Relaxed structures: WMo

Films of WMo with (110) faces were cut to different thicknesses. Each has the bulk's composition, and bare surfaces. The in-plane lattice was held at the bulk's, and all atoms relaxed.

The (110) surface of WMo (Pm-3m), 4.5 Å film, relaxed in PBE (Quantum ESPRESSO):
4
Lattice="3.1719 0 0 0 4.4858 0 0 0 15.2435" pbc="T T F"
Mo 1.586 0 6.557
W 0 2.243 6.647
W 0 0 8.596
Mo 1.586 2.243 8.687

The (110) surface of WMo (Pm-3m), 9.0 Å film, relaxed in PBE (Quantum ESPRESSO):
8
Lattice="3.1719 0 0 0 4.4858 0 0 0 19.7306" pbc="T T F"
Mo 1.586 0 6.55
W 0 2.243 6.603
W 0 0 8.729
Mo 1.586 2.243 8.742
Mo 1.586 0 10.989
W 0 2.243 11.001
W 0 0 13.128
Mo 1.586 2.243 13.18

The (110) surface of WMo (Pm-3m), 13.5 Å film, relaxed in PBE (Quantum ESPRESSO):
12
Lattice="3.1719 0 0 0 4.4858 0 0 0 24.2176" pbc="T T F"
Mo 1.586 0 6.56
W 0 2.243 6.614
W 0 0 8.723
Mo 1.586 2.243 8.742
Mo 1.586 0 10.985
W 0 2.243 10.986
W 0 0 13.232
Mo 1.586 2.243 13.233
Mo 1.586 0 15.475
W 0 2.243 15.495
W 0 0 17.604
Mo 1.586 2.243 17.658

The (110) surface of WMo (Pm-3m), 17.9 Å film, relaxed in PBE (Quantum ESPRESSO):
16
Lattice="3.1719 0 0 0 4.4858 0 0 0 28.7047" pbc="T T F"
Mo 1.586 0 6.55
W 0 2.243 6.606
W 0 0 8.721
Mo 1.586 2.243 8.738
Mo 1.586 0 10.985
W 0 2.243 10.986
W 0 0 13.227
Mo 1.586 2.243 13.228
Mo 1.586 0 15.477
W 0 2.243 15.478
W 0 0 17.719
Mo 1.586 2.243 17.72
Mo 1.586 0 19.967
W 0 2.243 19.983
W 0 0 22.099
Mo 1.586 2.243 22.155
